Computed properties of Na4Ag5P3 (P-1)

This crystal was derived from Cu3N (Pm-3m) by replacing N by P, then replacing Cu by Na, then replacing 55.6% of the Na by Ag in an ordered pattern.

How was it computed?
Our DFT code relaxed the cell in r2SCAN, with our DFT code's soft PAW datasets, plane waves to 500 eV, Gaussian smearing of 0.02 eV. A copy was also relaxed with the hybrid HSE06 (our DFT code) and PBEsol (our DFT code).

Computing times, on virtual CPUs of a shared AMD EPYC server
Method | k-points | One run
r2SCAN (our DFT code) | 4×4×3 | 1.9 min on 1 CPU
r2SCAN (VASP) | 4×4×3 | not given
PBEsol (our DFT code) | 4×4×3 | 66 s on 1 CPU
OFR2 (VASP) | 4×4×3 | not given
r2SCAN+SOC (our DFT code) | 4×4×3 | 2.5 min on 4 CPUs
HSE06 (our DFT code) | 4×4×3 | 82 s on 4 CPUs
DD-PBE0 (VASP) | 2×2×2 | not given
One run is the wall time to compute the 12-atom cell from scratch, at fixed geometry with those k-points, plus any analysis of its bands, orbitals and charges, which differs between methods. One run of DD-PBE0 (VASP) leaves out the run for its permittivity.

A machine-learned potential finds that this structure, once disturbed, distorts and gains at least 31 meV per atom. The formation energy's elemental references include orthorhombic P.

Where are the atoms?
{"space_group": "P-1 (No. 2)", "abc_angstrom": [7.1, 7.158, 8.43], "angles": [97.21, 90.12, 114.14], "sites": [["P", "2i", 0.1363, 0.3201, 0.8148], ["P", "1f", 0.5, 0, 0.5], ["Ag", "2i", 0.3195, 0.1593, 0.6607], ["Ag", "1c", 0, 0.5, 0], ["Ag", "2i", 0.1855, 0.8479, 0.3357], ["Na", "1e", 0.5, 0.5, 0], ["Na", "1a", 0, 0, 0], ["Na", "2i", 0.7216, 0.3618, 0.3704]]}

What does the calculation predict?
Method | Band gap (eV) | Formation energy (eV/atom) | Volume per atom (Å³) | Harmonic-mean electron mass (m_e)
r2SCAN | 0.58 | −0.104 | 32.27 | 0.319
HSE06 | 1.04 | −0.146 | 32.86 | n/a
PBEsol | 0.38 | −0.024 | 31.71 | n/a

In r2SCAN the gap is indirect. The hybrid DD-PBE0 in the program VASP disagrees on the band gap, giving 1.41 eV. Local-orbital PBEsol in the program CP2K has no result, as it failed a test of convergence.

What is known of its stability?
At 0 K, PBEsol finds it unstable, with imaginary vibration at the zone centre (down to 73i cm⁻¹).